Relaxed structures: BaAs2O6

In BaAs2O6, one As atom in 8 (6-fold site) was replaced by Sb, I or Bi. All runs used one cell of 36 atoms, in which the atoms and the lattice relaxed.

BaAs2O6 (C2/c), relaxed in r2SCAN+D4:
{"group": "C2/c", "cell": {"a": 7.325, "b": 17.787, "c": 4.98, "beta": 128.67}, "sites": [["As", "4e", 0, 0.3116, 0.25], ["As", "4e", 0, 0.4654, 0.25], ["Ba", "4e", 0, 0.1436, 0.75], ["O", "8f", 0.1458, 0.2674, 0.147], ["O", "8f", 0.1789, 0.4695, 0.1073], ["O", "8f", 0.1844, 0.3842, 0.5389]]}

BaAs2O6 (C2/c), relaxed in HSEsol:
{"group": "C2/c", "cell": {"a": 7.303, "b": 17.611, "c": 4.954, "beta": 128.87}, "sites": [["As", "4e", 0, 0.3115, 0.25], ["As", "4e", 0, 0.4656, 0.25], ["Ba", "4e", 0, 0.1444, 0.75], ["O", "8f", 0.1475, 0.267, 0.1509], ["O", "8f", 0.1774, 0.4693, 0.1077], ["O", "8f", 0.1823, 0.3842, 0.5389]]}

Sb substituting for As (6-fold site) in BaAs2O6 (C2/c), 1 in 8, relaxed in HSE06:
36
Lattice="7.4198 0 -0.0855 1.0662 0 7.8742 3.7099 -9.0015 -0.0427" pbc="T T T"
O 4.974 -2.071 0.055
O 8.494 -8.487 0.251
O 8.011 -4.78 0.488
Sb 6.626 -8.403 0.909
As 6.626 -5.557 0.909
Ba 2.916 -6.326 0.952
O 5.24 -4.78 1.331
O 4.757 -8.487 1.568
O 8.277 -2.071 1.764
O 7.11 -6.808 2.05
O 2.691 -4.141 2.544
O 3.045 -0.612 2.492
As 8.724 -3.36 2.872
Ba 5.029 -2.642 2.92
As 1.274 -0.636 2.994
O 7.35 -4.174 3.265
O 6.954 -0.562 3.471
O 10.42 -6.947 3.684
O 1.697 -2.098 4.111
O 5.189 -8.471 4.322
O 4.822 -4.87 4.468
As 10.869 -8.401 4.804
Ba 7.159 -6.352 4.847
As 3.449 -5.67 4.889
O 9.495 -4.87 5.226
O 9.128 -8.471 5.372
O 5.201 -2.098 5.667
O 3.897 -6.947 6.009
O 7.363 -0.562 6.222
O 6.967 -4.174 6.428
As 5.594 -3.36 6.821
Ba 9.289 -2.642 6.773
As 5.624 -0.636 6.785
O 4.207 -4.141 7.235
O 3.852 -0.612 7.287
O 7.207 -6.808 7.643

Sb substituting for As (6-fold site) in BaAs2O6 (C2/c), 1 in 8, relaxed in PBEsol:
36
Lattice="7.3634 0 -0.145 0.9941 0 7.8203 3.6817 -8.969 -0.0725" pbc="T T T"
O 4.951 -2.089 0.04
O 8.455 -8.45 0.2
O 7.983 -4.728 0.441
Sb 6.567 -8.362 0.851
Ba 2.886 -6.325 0.923
As 6.567 -5.495 0.851
O 5.152 -4.728 1.26
O 4.679 -8.45 1.501
O 8.184 -2.089 1.662
O 7.057 -6.763 2.007
O 2.687 -4.169 2.526
O 3.032 -0.618 2.475
As 8.636 -3.395 2.786
Ba 4.969 -2.615 2.856
As 1.241 -0.647 2.968
O 7.231 -4.194 3.173
O 6.846 -0.566 3.377
O 10.293 -6.893 3.552
O 1.669 -2.115 4.099
O 5.143 -8.431 4.275
O 4.786 -4.808 4.42
As 10.746 -8.352 4.688
Ba 7.064 -6.35 4.761
As 3.383 -5.596 4.833
O 9.342 -4.808 5.102
O 8.985 -8.431 5.247
O 5.096 -2.115 5.567
O 3.836 -6.893 5.969
O 7.282 -0.566 6.144
O 6.898 -4.194 6.349
As 5.493 -3.395 6.736
Ba 9.159 -2.615 6.665
As 5.524 -0.647 6.699
O 4.078 -4.169 7.14
O 3.733 -0.618 7.192
O 7.071 -6.763 7.514

Sb substituting for As (6-fold site) in BaAs2O6 (C2/c), 1 in 8, relaxed in r2SCAN:
36
Lattice="7.3891 0 -0.0948 1.0518 0 7.8701 3.6945 -9.0086 -0.0474" pbc="T T T"
O 4.968 -2.084 0.052
O 8.474 -8.496 0.247
O 7.989 -4.775 0.477
Sb 6.597 -8.403 0.901
Ba 2.902 -6.353 0.948
As 6.597 -5.548 0.901
O 5.205 -4.775 1.325
O 4.72 -8.496 1.555
O 8.226 -2.084 1.749
O 7.092 -6.808 2.046
O 2.688 -4.156 2.54
O 3.043 -0.614 2.49
As 8.684 -3.381 2.865
Ba 5.007 -2.622 2.905
As 1.263 -0.644 2.991
O 7.304 -4.191 3.26
O 6.905 -0.561 3.459
O 10.359 -6.94 3.663
O 1.693 -2.107 4.117
O 5.176 -8.473 4.314
O 4.809 -4.857 4.457
As 10.817 -8.395 4.788
Ba 7.123 -6.385 4.836
As 3.428 -5.652 4.883
O 9.437 -4.857 5.215
O 9.07 -8.473 5.358
O 5.163 -2.107 5.65
O 3.887 -6.94 6.009
O 7.34 -0.561 6.213
O 6.941 -4.191 6.411
As 5.562 -3.381 6.807
Ba 9.239 -2.622 6.766
As 5.594 -0.644 6.775
O 4.168 -4.156 7.227
O 3.814 -0.614 7.276
O 7.154 -6.808 7.626

Sb substituting for As (6-fold site) in BaAs2O6 (C2/c), 1 in 8, relaxed in r2SCAN+D4:
36
Lattice="7.3559 0 -0.1117 1.0286 0 7.8284 3.678 -8.9785 -0.0559" pbc="T T T"
O 4.946 -2.081 0.046
O 8.44 -8.466 0.228
O 7.959 -4.753 0.46
Sb 6.565 -8.372 0.881
Ba 2.887 -6.341 0.937
As 6.565 -5.521 0.881
O 5.171 -4.753 1.302
O 4.69 -8.466 1.533
O 8.184 -2.081 1.716
O 7.059 -6.781 2.025
O 2.678 -4.15 2.525
O 3.03 -0.611 2.477
As 8.639 -3.379 2.831
Ba 4.979 -2.605 2.877
As 1.252 -0.645 2.975
O 7.256 -4.182 3.224
O 6.862 -0.56 3.422
O 10.302 -6.912 3.614
O 1.681 -2.105 4.098
O 5.149 -8.444 4.287
O 4.785 -4.833 4.427
As 10.757 -8.364 4.739
Ba 7.079 -6.373 4.795
As 3.401 -5.623 4.851
O 9.374 -4.833 5.163
O 9.01 -8.444 5.303
O 5.122 -2.105 5.604
O 3.857 -6.912 5.976
O 7.296 -0.56 6.168
O 6.902 -4.182 6.366
Ba 9.18 -2.605 6.713
As 5.551 -0.645 6.727
As 5.519 -3.379 6.759
O 4.124 -4.15 7.177
O 3.773 -0.611 7.225
O 7.099 -6.781 7.565

Sb substituting for As (6-fold site) in BaAs2O6 (C2/c), 1 in 8, relaxed in HSEsol:
36
Lattice="7.3379 0 -0.1145 1.0224 0 7.7716 3.6689 -8.8907 -0.0573" pbc="T T T"
O 4.914 -2.058 0.045
O 8.406 -8.378 0.217
O 7.94 -4.696 0.469
Sb 6.548 -8.293 0.871
Ba 2.879 -6.267 0.929
As 6.548 -5.461 0.871
O 5.157 -4.696 1.273
O 4.691 -8.378 1.525
O 8.183 -2.058 1.697
O 7.023 -6.711 2.007
O 2.67 -4.119 2.52
O 3.011 -0.608 2.459
As 8.617 -3.348 2.8
Ba 4.962 -2.594 2.859
As 1.249 -0.637 2.954
O 7.236 -4.144 3.179
O 6.858 -0.561 3.394
O 10.292 -6.848 3.584
O 1.662 -2.086 4.063
O 5.123 -8.362 4.257
O 4.771 -4.782 4.409
As 10.729 -8.287 4.7
Ba 7.06 -6.292 4.757
As 3.391 -5.569 4.814
O 9.349 -4.782 5.106
O 8.997 -8.362 5.257
O 5.119 -2.086 5.565
O 3.827 -6.848 5.93
O 7.261 -0.561 6.12
O 6.883 -4.144 6.336
As 5.503 -3.348 6.714
Ba 9.157 -2.594 6.655
As 5.532 -0.637 6.674
O 4.112 -4.119 7.109
O 3.771 -0.608 7.169
O 7.097 -6.711 7.507

I substituting for As (6-fold site) in BaAs2O6 (C2/c), 1 in 8, relaxed in HSE06:
36
Lattice="7.4158 0 -0.0976 1.0536 0 7.8723 3.7079 -9.2485 -0.0488" pbc="T T T"
O 5.011 -2.136 0.07
O 8.561 -8.834 0.247
O 8.003 -4.788 0.53
I 6.621 -8.661 0.899
Ba 2.913 -6.383 0.947
As 6.621 -5.638 0.899
O 5.239 -4.788 1.267
O 4.68 -8.834 1.55
O 8.23 -2.136 1.728
O 7.111 -6.746 2.125
O 3.022 -0.666 2.415
O 2.656 -4.229 2.551
As 8.683 -3.431 2.822
Ba 5.005 -2.788 2.95
As 1.19 -0.71 2.983
O 7.32 -4.168 3.348
O 6.898 -0.624 3.481
O 10.381 -7.22 3.675
O 1.717 -2.141 4.053
O 5.161 -8.765 4.267
O 4.785 -5.119 4.417
As 10.855 -8.677 4.786
Ba 7.147 -6.444 4.835
As 3.439 -5.938 4.884
O 9.51 -5.119 5.253
O 9.134 -8.765 5.403
O 5.162 -2.141 5.714
O 3.914 -7.22 5.994
O 7.396 -0.624 6.189
O 6.975 -4.168 6.322
Ba 9.289 -2.788 6.72
As 5.612 -3.431 6.848
As 5.689 -0.71 6.784
O 4.223 -4.229 7.216
O 3.857 -0.666 7.352
O 7.183 -6.746 7.545

I substituting for As (6-fold site) in BaAs2O6 (C2/c), 1 in 8, relaxed in PBEsol:
36
Lattice="7.3795 0 -0.2114 0.9268 0 7.8614 3.6897 -9.0614 -0.1057" pbc="T T T"
O 4.999 -2.109 -0.02
O 8.542 -8.569 0.073
O 7.992 -4.729 0.4
I 6.573 -8.476 0.798
As 6.573 -5.509 0.798
Ba 2.883 -6.336 0.903
O 5.154 -4.729 1.196
O 4.604 -8.569 1.522
O 8.146 -2.109 1.615
O 7.069 -6.72 1.989
O 2.646 -4.191 2.54
O 2.969 -0.677 2.529
As 8.605 -3.422 2.727
Ba 4.948 -2.675 2.846
As 1.166 -0.677 3.008
O 7.207 -4.213 3.147
O 6.798 -0.583 3.356
O 10.267 -6.984 3.487
O 1.602 -2.15 4.127
O 5.1 -8.537 4.265
O 4.742 -4.896 4.396
As 10.726 -8.447 4.623
Ba 7.036 -6.383 4.728
As 3.347 -5.688 4.834
O 9.331 -4.896 5.061
O 8.972 -8.537 5.192
O 5.091 -2.15 5.541
O 3.805 -6.984 5.97
O 7.275 -0.583 6.101
O 6.866 -4.213 6.309
Ba 9.124 -2.675 6.611
As 5.468 -3.422 6.73
As 5.527 -0.677 6.66
O 4.047 -4.191 7.128
O 3.724 -0.677 7.14
O 7.004 -6.72 7.467

I substituting for As (6-fold site) in BaAs2O6 (C2/c), 1 in 8, relaxed in r2SCAN:
36
Lattice="7.3855 0 -0.1339 1.011 0 7.8915 3.6928 -9.1849 -0.0669" pbc="T T T"
O 5.014 -2.133 0.025
O 8.555 -8.741 0.184
O 7.979 -4.776 0.474
I 6.589 -8.593 0.869
Ba 2.896 -6.394 0.936
As 6.589 -5.594 0.869
O 5.199 -4.776 1.265
O 4.622 -8.741 1.555
O 8.164 -2.133 1.714
O 7.1 -6.745 2.077
O 2.991 -0.681 2.466
O 2.646 -4.216 2.554
As 8.635 -3.433 2.818
Ba 4.975 -2.727 2.916
As 1.176 -0.7 3.003
O 7.265 -4.199 3.302
O 6.839 -0.602 3.459
O 10.308 -7.127 3.629
O 1.674 -2.145 4.102
O 5.135 -8.679 4.274
O 4.762 -5.03 4.418
As 10.787 -8.586 4.748
Ba 7.094 -6.458 4.815
As 3.401 -5.836 4.882
O 9.426 -5.03 5.212
O 9.053 -8.679 5.356
O 5.129 -2.145 5.662
O 3.88 -7.127 6.001
O 7.349 -0.602 6.171
O 6.924 -4.199 6.328
Ba 9.213 -2.727 6.714
As 5.554 -3.433 6.812
As 5.627 -0.7 6.761
O 4.157 -4.216 7.21
O 3.811 -0.681 7.298
O 7.088 -6.745 7.553

I substituting for As (6-fold site) in BaAs2O6 (C2/c), 1 in 8, relaxed in r2SCAN+D4:
36
Lattice="7.3497 0 -0.1547 0.9832 0 7.8453 3.6749 -9.1549 -0.0774" pbc="T T T"
O 4.994 -2.13 0.018
O 8.522 -8.713 0.166
O 7.946 -4.755 0.454
I 6.554 -8.561 0.845
As 6.554 -5.569 0.845
Ba 2.879 -6.386 0.923
O 5.162 -4.755 1.237
O 4.586 -8.713 1.524
O 8.114 -2.13 1.672
O 7.066 -6.721 2.051
O 2.973 -0.68 2.45
O 2.632 -4.21 2.537
As 8.583 -3.431 2.775
Ba 4.941 -2.708 2.884
As 1.16 -0.7 2.982
O 7.212 -4.191 3.261
O 6.789 -0.599 3.414
O 10.243 -7.099 3.573
O 1.656 -2.141 4.08
O 5.103 -8.648 4.24
O 4.733 -5.006 4.382
As 10.72 -8.553 4.691
Ba 7.045 -6.449 4.768
As 3.371 -5.806 4.845
O 9.358 -5.006 5.154
O 8.988 -8.648 5.296
O 5.085 -2.141 5.611
O 3.848 -7.099 5.963
O 7.302 -0.599 6.122
O 6.879 -4.191 6.275
Ba 9.15 -2.708 6.652
As 5.582 -0.7 6.709
As 5.508 -3.431 6.761
O 4.109 -4.21 7.153
O 3.768 -0.68 7.241
O 7.025 -6.721 7.485

I substituting for As (6-fold site) in BaAs2O6 (C2/c), 1 in 8, relaxed in HSEsol:
36
Lattice="7.3316 0 -0.1364 0.9989 0 7.7603 3.6658 -9.1167 -0.0682" pbc="T T T"
O 4.952 -2.113 0.075
O 8.475 -8.694 0.207
O 7.932 -4.677 0.527
I 6.54 -8.521 0.851
Ba 2.874 -6.336 0.919
As 6.54 -5.518 0.851
O 5.148 -4.677 1.175
O 4.605 -8.694 1.494
O 8.128 -2.113 1.627
O 7 -6.634 2.072
O 2.977 -0.66 2.379
O 2.625 -4.214 2.52
As 8.558 -3.42 2.704
Ba 4.915 -2.724 2.901
As 1.162 -0.711 2.932
O 7.188 -4.127 3.242
O 6.792 -0.622 3.385
O 10.237 -7.103 3.557
O 1.674 -2.137 3.982
O 5.087 -8.638 4.191
O 4.723 -5.02 4.334
As 10.705 -8.548 4.663
Ba 7.039 -6.368 4.731
As 3.374 -5.821 4.799
O 9.356 -5.02 5.128
O 8.992 -8.638 5.27
O 5.074 -2.137 5.616
O 3.842 -7.103 5.904
O 7.287 -0.622 6.077
O 6.891 -4.127 6.219
Ba 9.164 -2.724 6.56
As 5.586 -0.711 6.666
As 5.521 -3.42 6.757
O 4.122 -4.214 7.078
O 3.77 -0.66 7.219
O 7.079 -6.634 7.39

Bi substituting for As (6-fold site) in BaAs2O6 (C2/c), 1 in 8, relaxed in HSE06:
36
Lattice="7.4393 0 -0.1436 1.0083 0 7.9301 3.7196 -9.058 -0.0718" pbc="T T T"
O 5.004 -2.08 -0.009
O 8.58 -8.552 0.126
O 8.02 -4.778 0.434
Bi 6.635 -8.485 0.866
Ba 2.916 -6.317 0.937
As 6.635 -5.559 0.866
O 5.251 -4.778 1.297
O 4.691 -8.552 1.605
O 8.267 -2.08 1.741
O 7.148 -6.777 2.024
O 2.664 -4.148 2.561
O 3.009 -0.657 2.589
As 8.713 -3.375 2.84
Ba 5.024 -2.686 2.919
As 1.226 -0.652 3.049
O 7.344 -4.196 3.235
O 6.929 -0.574 3.463
O 10.413 -7.002 3.636
O 1.639 -2.127 4.16
O 5.157 -8.535 4.34
O 4.79 -4.924 4.47
As 10.859 -8.457 4.759
Ba 7.14 -6.373 4.831
As 3.42 -5.726 4.902
O 9.489 -4.924 5.191
O 9.122 -8.535 5.321
O 5.201 -2.127 5.645
O 3.866 -7.002 6.025
O 7.35 -0.574 6.198
O 6.935 -4.196 6.426
Ba 9.256 -2.686 6.743
As 5.566 -3.375 6.822
As 5.614 -0.652 6.756
O 4.175 -4.148 7.244
O 3.83 -0.657 7.215
O 7.131 -6.777 7.638

Bi substituting for As (6-fold site) in BaAs2O6 (C2/c), 1 in 8, relaxed in PBEsol:
36
Lattice="7.3861 0 -0.2105 0.9283 0 7.864 3.6931 -9.025 -0.1052" pbc="T T T"
O 4.99 -2.1 -0.024
O 8.555 -8.519 0.071
O 7.996 -4.726 0.386
Bi 6.579 -8.445 0.799
As 6.579 -5.497 0.799
Ba 2.886 -6.319 0.904
O 5.162 -4.726 1.212
O 4.603 -8.519 1.527
O 8.168 -2.1 1.622
O 7.094 -6.728 1.976
O 2.658 -4.175 2.539
O 2.987 -0.673 2.574
As 8.623 -3.412 2.736
Ba 4.962 -2.657 2.841
As 1.184 -0.664 3.015
O 7.223 -4.219 3.128
O 6.814 -0.572 3.353
O 10.286 -6.942 3.486
O 1.597 -2.145 4.141
O 5.106 -8.494 4.281
O 4.751 -4.859 4.41
As 10.736 -8.404 4.626
Ba 7.043 -6.372 4.731
As 3.35 -5.648 4.836
O 9.335 -4.859 5.052
O 8.98 -8.494 5.18
O 5.103 -2.145 5.531
O 3.8 -6.942 5.975
O 7.272 -0.572 6.108
O 6.863 -4.219 6.333
Ba 9.124 -2.657 6.62
As 5.463 -3.412 6.726
As 5.516 -0.664 6.657
O 4.042 -4.175 7.133
O 3.713 -0.673 7.099
O 6.992 -6.728 7.485

Bi substituting for As (6-fold site) in BaAs2O6 (C2/c), 1 in 8, relaxed in r2SCAN:
36
Lattice="7.4104 0 -0.1616 0.985 0 7.9221 3.7052 -9.0656 -0.0808" pbc="T T T"
O 5.005 -2.096 -0.019
O 8.571 -8.564 0.11
O 7.998 -4.774 0.415
Bi 6.607 -8.489 0.849
As 6.607 -5.55 0.849
Ba 2.902 -6.344 0.93
O 5.216 -4.774 1.282
O 4.644 -8.564 1.588
O 8.209 -2.096 1.716
O 7.133 -6.772 2.014
O 2.659 -4.161 2.556
O 3 -0.667 2.594
As 8.67 -3.397 2.823
Ba 5.001 -2.666 2.892
As 1.207 -0.661 3.045
O 7.297 -4.217 3.221
O 6.874 -0.57 3.442
O 10.349 -6.991 3.601
O 1.624 -2.137 4.166
O 5.139 -8.537 4.326
O 4.772 -4.909 4.452
As 10.805 -8.449 4.729
Ba 7.1 -6.409 4.81
As 3.395 -5.705 4.891
O 9.427 -4.909 5.167
O 9.061 -8.537 5.294
O 5.165 -2.137 5.615
O 3.85 -6.991 6.019
O 7.325 -0.57 6.178
O 6.903 -4.217 6.399
Ba 9.199 -2.666 6.728
As 5.582 -0.661 6.736
As 5.529 -3.397 6.797
O 4.13 -4.161 7.226
O 3.789 -0.667 7.188
O 7.066 -6.772 7.606

Bi substituting for As (6-fold site) in BaAs2O6 (C2/c), 1 in 8, relaxed in r2SCAN+D4:
36
Lattice="7.3774 0 -0.1826 0.9573 0 7.8736 3.6887 -9.0351 -0.0913" pbc="T T T"
O 4.986 -2.093 -0.026
O 8.538 -8.537 0.092
O 7.969 -4.754 0.395
Bi 6.575 -8.46 0.824
As 6.575 -5.525 0.824
Ba 2.886 -6.331 0.916
O 5.181 -4.754 1.253
O 4.612 -8.537 1.556
O 8.164 -2.093 1.675
O 7.098 -6.748 1.988
O 2.647 -4.153 2.539
O 2.984 -0.666 2.578
As 8.623 -3.395 2.782
Ba 4.971 -2.649 2.854
As 1.191 -0.661 3.024
O 7.246 -4.21 3.177
O 6.827 -0.566 3.395
O 10.289 -6.961 3.543
O 1.605 -2.132 4.145
O 5.108 -8.506 4.291
O 4.745 -4.883 4.416
As 10.742 -8.415 4.67
Ba 7.054 -6.398 4.761
As 3.365 -5.673 4.852
O 9.362 -4.883 5.106
O 8.999 -8.506 5.231
O 5.125 -2.132 5.56
O 3.818 -6.961 5.98
O 7.281 -0.566 6.127
O 6.861 -4.21 6.345
As 5.484 -3.395 6.74
Ba 9.136 -2.649 6.668
As 5.538 -0.661 6.681
O 3.746 -0.666 7.127
O 4.083 -4.153 7.166
O 7.009 -6.748 7.535

Bi substituting for As (6-fold site) in BaAs2O6 (C2/c), 1 in 8, relaxed in HSEsol:
36
Lattice="7.3608 0 -0.1796 0.957 0 7.8121 3.6804 -8.9435 -0.0898" pbc="T T T"
O 4.952 -2.068 -0.019
O 8.497 -8.443 0.094
O 7.954 -4.697 0.413
Bi 6.56 -8.375 0.819
As 6.56 -5.465 0.819
Ba 2.88 -6.26 0.909
O 5.167 -4.697 1.226
O 4.624 -8.443 1.545
O 8.169 -2.068 1.657
O 7.056 -6.683 1.974
O 2.641 -4.122 2.531
O 2.969 -0.657 2.55
As 8.605 -3.362 2.753
Ba 4.956 -2.635 2.843
As 1.194 -0.652 2.999
O 7.229 -4.168 3.133
O 6.828 -0.567 3.368
O 10.285 -6.894 3.518
O 1.592 -2.112 4.104
O 5.087 -8.419 4.26
O 4.736 -4.83 4.398
As 10.719 -8.336 4.636
Ba 7.039 -6.311 4.725
As 3.358 -5.617 4.815
O 9.342 -4.83 5.053
O 8.991 -8.419 5.191
O 5.125 -2.112 5.527
O 3.793 -6.894 5.933
O 7.25 -0.567 6.083
O 6.849 -4.168 6.318
Ba 9.122 -2.635 6.608
As 5.523 -0.652 6.631
As 5.473 -3.362 6.698
O 4.076 -4.122 7.099
O 3.748 -0.657 7.08
O 7.022 -6.683 7.477
